Trigonal SrY2Al9 from first principles

SrY2Al9 was modelled from LaY2Al9 (R-3m) by replacing La by Sr.

Structure relaxed by r2SCAN in our DFT code. Also run on that structure: the hybrid HSE06 (our DFT code). Relaxed separately: PBEsol (our DFT code).

Computing times, on virtual CPUs of a shared AMD EPYC server
Method | k-points | One run
r2SCAN (our DFT code) | 7×7×7 | 68 s on 1 CPU
PBEsol (our DFT code) | 7×7×7 | 33 s on 1 CPU
TM (VASP) | 7×7×7 | not given
revTPSS (VASP) | 7×7×7 | not given
M06-SX (VASP) | 6×6×6 | not given
HSE06 (our DFT code) | 7×7×7 | 54 s on 8 CPUs
One run is the wall time to compute the 12-atom cell from scratch, at fixed geometry with those k-points, plus any analysis of its bands, orbitals and charges, which differs between methods. M06-SX (VASP) takes its exact exchange from every second k-point along each axis.

The resistivity is only the part that phonons cause in a perfect, ordered crystal, by the Boltzmann equation with harmonic phonons and no thermal expansion. In tests, half of 74 compounds measured 1.1 to 2 times r2SCAN's value, or 1.2 to 2.1 times PBEsol's, in part from their defects. A quarter measured more, carbides often several times as much, and a few about a third less than was computed. The mean over directions is the inverse of the mean conductivity, and is near a polycrystal's value. HSE06 tends to make a metal's bands too wide and its moments too large, so a GGA is often nearer to measurement. The density of states is a broadened average over interpolated bands, and can be 20% or more from the value at the Fermi level itself.

Trigonal, R-3m (No. 166, hexagonal axes), with a = 5.649 Å, c = 26.346 Å
Al 3b (0, 0, 1/2), 6c (0, 0, 0.3362), 18h (0.5039, 0.0078, 0.0849)
Y 6c (0, 0, 0.1424)
Sr 3a (0, 0, 0)

Property | r2SCAN | HSE06 | PBEsol
Formation energy (eV/atom) | −0.377 | n/a | −0.352
Volume per atom (Å³) | 20.22 | n/a | 19.92
Resistivity from phonons at 300 K (mean over directions), in μΩ cm | 28.5 | n/a | 29.7
Bulk modulus (GPa) | n/a | n/a | 73
Density of states within 0.4 eV of E_F (states/eV per atom) | 0.43 | 0.38 | 0.46

It has no band gap in r2SCAN, and the states at the Fermi level are mainly Al p and Y d. It has none in M06-SX or HSE06 either.

At 0 K, r2SCAN finds no imaginary vibration in a supercell of 96 atoms, though the machine-learned potential SevenNet-l3i5 finds it unstable, with imaginary vibration in a supercell of 48 atoms (down to 53i cm⁻¹).